Monoclinic Pb2Ge3Si3 from first principles

This crystal was modelled from Sn2Ge3Si3 (Cm; itself made from Ge by substitution) by replacing Sn by Pb.

Method
PBEsol: plane-wave DFT (GPAW), gave the structure
PET-OMAD-S: machine-learned potential, relaxed for itself
PW91: plane-wave DFT (VASP), relaxed for itself

Computing times, on virtual CPUs of a shared server
Method | k-points | One run
PBEsol (GPAW) | 9×9×5 | 4.4 min on 8 CPUs
PW91 (VASP) | 9×9×5 | not given
r2SCAN (VASP) | 9×9×5 | not given
PET-OMAD-S | n/a | under 1 s on 1 CPU
One run is the wall time to compute the 8-atom cell from scratch, at fixed geometry with those k-points, plus any analysis of its bands, orbitals and charges, which differs between methods.

The density of states is a broadened average over interpolated bands, and can be 20% or more from the value at the Fermi level itself. The orbitals' densities at the program's own Fermi level add up to more than the PBEsol density of states. Two such values in three are over 10% too low, and some by half.

Structure
The crystal is monoclinic (Cm). Its primitive cell in extended XYZ format, in Å:
8
Lattice="-6.834 -2.0679 -0.0143 -6.834 2.0679 -0.0143 1.2236 0 -7.174" pbc="T T T"
Si -13.651 0 -0.082
Si -7.506 0 -1.143
Si -9.815 0 -1.566
Ge -0.068 0 -5.194
Ge -2.494 0 -5.577
Ge -10.032 0 -6.801
Pb -3.532 0 -3.081
Pb -6.402 0 -3.581

Properties
Property | Method and value
Formation energy (eV/atom) | PBEsol gives 0.203, PET-OMAD-S gives 0.203, PW91 gives 0.220
Volume per atom (Å³) | PBEsol gives 25.35, PET-OMAD-S gives 25.37, PW91 gives 26.68
Bulk modulus (GPa) | PET-OMAD-S gives 56
Density of states at E_F (states/eV per atom) | PBEsol gives 0.07, PW91 gives 0.09

It has no band gap in PBEsol.

Stability
At 0 K, PET-OMAD-S finds no imaginary vibration in a supercell of 64 atoms. In PBEsol it is unstable against its elements.